Relaxed structures: VSn2S5Se

A uniaxial stress strained VSn2S5Se along [1-100]. Positive strain is tensile. The atoms and the rest of the lattice relaxed, so that the only stress is the imposed one.

VSn2S5Se (P3m1), -0.8% uniaxial strain along [1-100], spin-polarized, relaxed in rev-vdW-DF2 (VASP):
{"group": "Cm", "cell": {"a": 6.159, "b": 3.593, "c": 17.589, "beta": 90.16}, "sites": [["S", "2a", 0.1666, 0.5, 0.4127], ["S", "2a", 0.1668, 0.5, 0.7469], ["S", "2a", 0.1669, 0.5, 0.089], ["S", "2a", 0.3332, 0, 0.5739], ["S", "2a", 0.3333, 0, 0.9159], ["Se", "2a", 0.333, 0, 0.2557], ["Sn", "2a", 0, 0, 0.6603], ["Sn", "2a", 0.0001, 0, 0.0024], ["V", "2a", 0.5, 0.5, 0.3432]]}

VSn2S5Se (P3m1), -1.6% uniaxial strain along [1-100], spin-polarized, relaxed in rev-vdW-DF2 (VASP):
{"group": "Cm", "cell": {"a": 6.11, "b": 3.602, "c": 17.627, "beta": 90.34}, "sites": [["S", "2a", 0.1666, 0.5, 0.4129], ["S", "2a", 0.1671, 0.5, 0.7469], ["S", "2a", 0.1672, 0.5, 0.089], ["S", "2a", 0.3332, 0, 0.5738], ["S", "2a", 0.3333, 0, 0.9158], ["Se", "2a", 0.3324, 0, 0.2558], ["Sn", "2a", 0.0001, 0, 0.6603], ["Sn", "2a", 0.0002, 0, 0.0023], ["V", "2a", 0.4999, 0.5, 0.3432]]}

VSn2S5Se (P3m1), -2.4% uniaxial strain along [1-100], spin-polarized, relaxed in rev-vdW-DF2 (VASP):
{"group": "Cm", "cell": {"a": 6.06, "b": 3.611, "c": 17.664, "beta": 90.53}, "sites": [["S", "2a", 0.1666, 0.5, 0.4131], ["S", "2a", 0.1674, 0.5, 0.0888], ["S", "2a", 0.1674, 0.5, 0.7469], ["S", "2a", 0.3332, 0, 0.5739], ["S", "2a", 0.3332, 0, 0.9157], ["Se", "2a", 0.3319, 0, 0.2559], ["Sn", "2a", 0.0003, 0, 0.6603], ["Sn", "2a", 0.0003, 0, 0.0021], ["V", "2a", 0.4999, 0.5, 0.3433]]}

VSn2S5Se (P3m1), -2.4% uniaxial strain along [1-100], other dimensions held, spin-polarized, relaxed in rev-vdW-DF2 (VASP):
{"group": "Cm", "cell": {"a": 6.06, "b": 3.585, "c": 17.549, "beta": 90.0}, "sites": [["S", "2a", 0.1652, 0.5, 0.5863], ["S", "2a", 0.1653, 0.5, 0.2522], ["S", "2a", 0.1659, 0.5, 0.9104], ["S", "2a", 0.3344, 0, 0.4268], ["S", "2a", 0.335, 0, 0.0851], ["Se", "2a", 0.3338, 0, 0.745], ["Sn", "2a", 0.0005, 0, 0.9979], ["Sn", "2a", 0.4998, 0.5, 0.3396], ["V", "2a", 0, 0, 0.6569]]}
